RbGaS2 (Ama2)

RbGaS2 was modelled from RbAlS2 (Ama2) by replacing Al by Ga.

VASP relaxed the cell in HSE06, with PBE PAW potentials (S, Ga_d, Rb_sv), a 450 eV cutoff, Gaussian smearing of 0.02 eV, 25% exact exchange screened at 0.2 1/Å, and energies, forces and stresses corrected to twice the k-points along each axis by r2SCAN's change. That geometry also served for SCAN (GPAW). A copy was also relaxed with r2SCAN (VASP) and the machine-learned potential PET-OMat-S.

Computing times, on virtual CPUs of a shared Intel Xeon server
Method | k-points | One run
HSE06 (VASP) | 2×2×2 | not given
r2SCAN (VASP) | 5×5×5 | not given
SCAN (GPAW) | 5×5×5 | 3.3 min on 2 CPUs
TASK (GPAW) | 5×5×5 | 3.9 min on 2 CPUs
HSEsol (VASP) | 3×3×3 | not given
HSE06+BSE (VASP) | 4×4×4 | not given
PET-OMat-S | n/a | under 1 s on 1 CPU
One run is the wall time to compute the 8-atom cell from scratch, at fixed geometry with those k-points, plus any analysis of its bands, orbitals and charges, which differs between methods. Semilocal runs correct the energies, forces and stresses of HSE06 (VASP) for a coarse k-mesh, and a single run's time leaves them out. The time of a method with +BSE in its name includes its semilocal bands and screening, but not the run whose gap it borrows.

The formation energy's elemental references include the S8 molecule. The HSE06 k-mesh is coarse, which can put its gap about 0.1 eV off.

Property | Method and value
Band gap (eV) | HSE06 gives 4.02, r2SCAN gives 3.49, SCAN gives 3.40
Formation energy (eV/atom) | HSE06 gives −1.121, r2SCAN gives −1.192, PET-OMat-S gives −1.021
Volume per atom (Å³) | HSE06 gives 32.96, r2SCAN gives 32.04, PET-OMat-S gives 33.65
Harmonic-mean electron mass (m_e) | r2SCAN gives 0.357

In HSE06 the conduction edge is mainly S s and Ga s. Excitons were added by the Bethe-Salpeter equation (HSE06+BSE, in VASP), on PBEsol bands moved rigidly to the gap of HSE06. In tests, such excitons' binding energies lay up to 35% above those of published calculations. The ions are held still. In a polar crystal their screening weakens the real binding, at times severalfold if it is well under 1 eV. The equation's k-mesh and limited bands can put its refractive index 5% off, or 10% near the absorption edge. HSE06's gap is often 1 to 3 eV too narrow in a wide-gap crystal, and about 1 eV in a thin film, which puts the excitons too low by as much, and an index up to 15% too high. In HSE06+BSE, the lowest direct exciton's binding energy is 0.94 eV and the mean refractive index at 589 nm is 2.07. The binding energy counts from the smallest direct gap, and that exciton is dark or weak.

A sample of this composition has been made, with a cell that fits C2/c (Friedrich et al., 2017).

At 0 K, PET-OMat-S finds it unstable against strain.

The crystal is orthorhombic (Ama2). Its primitive cell in POSCAR format:
RbGaS2
1.0
5.9639 0 0
0 6.2218 3.5531
0 -6.2218 3.5531
Ga S Rb
2 4 2
Direct
0 0.3946 0.3946
0.5 0.3946 0.3946
0.25 0.6564 0.4459
0.75 0.4459 0.6564
0.25 0.1194 0.3103
0.75 0.3103 0.1194
0.25 0.1843 0.8268
0.75 0.8268 0.1843